Relaxed structures: TiPd9Te2

One point defect at a time was put into TiPd9Te2: Te vacancy; Ti-on-Te antisite. The perfect cell has 24 atoms. Its lattice was held, and the atoms relaxed.

TiPd9Te2 (P4/mmm), relaxed in r2SCAN:
{"group": "P4/mmm", "cell": {"a": 3.967, "c": 12.375}, "sites": [["Pd", "1c", 0.5, 0.5, 0], ["Pd", "2e", 0, 0.5, 0.5], ["Pd", "2h", 0.5, 0.5, 0.3172], ["Pd", "4i", 0, 0.5, 0.1498], ["Te", "2g", 0, 0, 0.3373], ["Ti", "1a", 0, 0, 0]]}

TiPd9Te2 (P4/mmm), relaxed in PBEsol:
{"group": "P4/mmm", "cell": {"a": 3.941, "c": 12.152}, "sites": [["Pd", "1c", 0.5, 0.5, 0], ["Pd", "2e", 0, 0.5, 0.5], ["Pd", "2h", 0.5, 0.5, 0.3208], ["Pd", "4i", 0, 0.5, 0.1521], ["Te", "2g", 0, 0, 0.3345], ["Ti", "1a", 0, 0, 0]]}

A neutral Te vacancy in TiPd9Te2 (P4/mmm), 24-atom cell, relaxed in r2SCAN:
{"group": "I4mm", "cell": {"a": 5.61, "c": 24.751}, "sites": [["Pd", "4b", 0, 0.5, 0.002], ["Pd", "4b", 0, 0.5, 0.1623], ["Pd", "4b", 0, 0.5, 0.3415], ["Pd", "8c", 0.2472, 0.2472, 0.0783], ["Pd", "8c", 0.2493, 0.2493, 0.4259], ["Pd", "8c", 0.2497, 0.2497, 0.2473], ["Te", "2a", 0, 0, 0.3204], ["Te", "2a", 0, 0, 0.6623], ["Te", "2a", 0, 0, 0.828], ["Ti", "2a", 0, 0, 0.0007], ["Ti", "2a", 0, 0, 0.504]]}

A neutral Te vacancy in TiPd9Te2 (P4/mmm), 24-atom cell, relaxed in PBEsol:
{"group": "I4mm", "cell": {"a": 5.574, "c": 24.303}, "sites": [["Pd", "4b", 0, 0.5, 0.0015], ["Pd", "4b", 0, 0.5, 0.1637], ["Pd", "4b", 0, 0.5, 0.3385], ["Pd", "8c", 0.2471, 0.2471, 0.0794], ["Pd", "8c", 0.2479, 0.2479, 0.2474], ["Pd", "8c", 0.2493, 0.2493, 0.4239], ["Te", "2a", 0, 0, 0.3259], ["Te", "2a", 0, 0, 0.6626], ["Te", "2a", 0, 0, 0.8286], ["Ti", "2a", 0, 0, 0.0008], ["Ti", "2a", 0, 0, 0.5044]]}

A neutral Ti-on-Te antisite in TiPd9Te2 (P4/mmm), 24-atom cell, relaxed in r2SCAN:
{"group": "I4mm", "cell": {"a": 5.61, "c": 24.751}, "sites": [["Pd", "4b", 0, 0.5, 0.0036], ["Pd", "4b", 0, 0.5, 0.1613], ["Pd", "4b", 0, 0.5, 0.3386], ["Pd", "8c", 0.2449, 0.2449, 0.243], ["Pd", "8c", 0.2451, 0.2451, 0.0804], ["Pd", "8c", 0.2497, 0.2497, 0.927], ["Te", "2a", 0, 0, 0.3258], ["Te", "2a", 0, 0, 0.6665], ["Te", "2a", 0, 0, 0.8343], ["Ti", "2a", 0, 0, 0.0031], ["Ti", "2a", 0, 0, 0.1648], ["Ti", "2a", 0, 0, 0.4969]]}

A neutral Ti-on-Te antisite in TiPd9Te2 (P4/mmm), 24-atom cell, relaxed in PBEsol:
{"group": "I4mm", "cell": {"a": 5.574, "c": 24.303}, "sites": [["Pd", "4b", 0, 0.5, 0.0027], ["Pd", "4b", 0, 0.5, 0.1623], ["Pd", "4b", 0, 0.5, 0.3368], ["Pd", "8c", 0.2446, 0.2446, 0.2445], ["Pd", "8c", 0.2454, 0.2454, 0.0805], ["Pd", "8c", 0.2499, 0.2499, 0.9252], ["Te", "2a", 0, 0, 0.3305], ["Te", "2a", 0, 0, 0.6664], ["Te", "2a", 0, 0, 0.8335], ["Ti", "2a", 0, 0, 0.0026], ["Ti", "2a", 0, 0, 0.1648], ["Ti", "2a", 0, 0, 0.4977]]}
